Relaxed structures: In3GaBi4

In In3GaBi4, one Ga atom in 4 was replaced by Al, Ge or Sn. All runs used one cell of 32 atoms, in which the atoms and the lattice relaxed.

Al substituting for Ga in In3GaBi4 (P-43m), 1 in 4, relaxed in r2SCAN:
{"group": "I-43m", "cell": {"a": 12.942}, "sites": [["Al", "2a", 0, 0, 0], ["Bi", "8c", 0.1385, 0.1385, 0.1385], ["Bi", "24g", 0.1417, 0.1417, 0.6419], ["Ga", "6b", 0, 0, 0.5], ["In", "12d", 0, 0.25, 0.5], ["In", "12e", 0, 0, 0.2519]]}

Al substituting for Ga in In3GaBi4 (P-43m), 1 in 4, relaxed in PBEsol:
{"group": "I-43m", "cell": {"a": 12.619}, "sites": [["Al", "2a", 0, 0, 0], ["Bi", "8c", 0.1467, 0.1467, 0.1467], ["Bi", "24g", 0.1503, 0.1503, 0.6506], ["Ga", "6b", 0, 0, 0.5], ["In", "12d", 0, 0.25, 0.5], ["In", "12e", 0, 0, 0.2524]]}

Al substituting for Ga in In3GaBi4 (P-43m), 1 in 4, relaxed in HSE06:
{"group": "I-43m", "cell": {"a": 12.919}, "sites": [["Al", "2a", 0, 0, 0], ["Bi", "8c", 0.1389, 0.1389, 0.1389], ["Bi", "24g", 0.1418, 0.1418, 0.6421], ["Ga", "6b", 0, 0, 0.5], ["In", "12d", 0, 0.25, 0.5], ["In", "12e", 0, 0, 0.2516]]}

Ge substituting for Ga in In3GaBi4 (P-43m), 1 in 4, relaxed in r2SCAN:
{"group": "I-43m", "cell": {"a": 12.935}, "sites": [["Bi", "8c", 0.1419, 0.1419, 0.1419], ["Bi", "24g", 0.141, 0.3582, 0.3582], ["Ga", "6b", 0, 0, 0.5], ["Ge", "2a", 0, 0, 0], ["In", "12d", 0, 0.25, 0.5], ["In", "12e", 0, 0, 0.2509]]}

Ge substituting for Ga in In3GaBi4 (P-43m), 1 in 4, relaxed in PBEsol:
{"group": "I-43m", "cell": {"a": 12.594}, "sites": [["Bi", "8c", 0.1525, 0.1525, 0.1525], ["Bi", "24g", 0.15, 0.15, 0.6513], ["Ga", "6b", 0, 0, 0.5], ["Ge", "2a", 0, 0, 0], ["In", "12d", 0, 0.25, 0.5], ["In", "12e", 0, 0, 0.2474]]}

Ge substituting for Ga in In3GaBi4 (P-43m), 1 in 4, relaxed in HSE06:
{"group": "I-43m", "cell": {"a": 12.918}, "sites": [["Bi", "8c", 0.1422, 0.1422, 0.1422], ["Bi", "24g", 0.1408, 0.3583, 0.3583], ["Ga", "6b", 0, 0, 0.5], ["Ge", "2a", 0, 0, 0], ["In", "12d", 0, 0.25, 0.5], ["In", "12e", 0, 0, 0.2505]]}

Sn substituting for Ga in In3GaBi4 (P-43m), 1 in 4, relaxed in r2SCAN:
{"group": "I-43m", "cell": {"a": 12.961}, "sites": [["Bi", "8c", 0.1428, 0.1428, 0.1428], ["Bi", "24g", 0.1411, 0.3573, 0.3573], ["Ga", "6b", 0, 0, 0.5], ["In", "12d", 0, 0.25, 0.5], ["In", "12e", 0, 0, 0.2552], ["Sn", "2a", 0, 0, 0]]}

Sn substituting for Ga in In3GaBi4 (P-43m), 1 in 4, relaxed in PBEsol:
{"group": "I-43m", "cell": {"a": 12.634}, "sites": [["Bi", "8c", 0.1511, 0.1511, 0.1511], ["Bi", "24g", 0.1503, 0.3485, 0.3485], ["Ga", "6b", 0, 0, 0.5], ["In", "12d", 0, 0.25, 0.5], ["In", "12e", 0, 0, 0.2554], ["Sn", "2a", 0, 0, 0]]}

Sn substituting for Ga in In3GaBi4 (P-43m), 1 in 4, relaxed in HSE06:
{"group": "I-43m", "cell": {"a": 12.934}, "sites": [["Bi", "8c", 0.1431, 0.1431, 0.1431], ["Bi", "24g", 0.1414, 0.3571, 0.3571], ["Ga", "6b", 0, 0, 0.5], ["In", "12d", 0, 0.25, 0.5], ["In", "12e", 0, 0, 0.2548], ["Sn", "2a", 0, 0, 0]]}
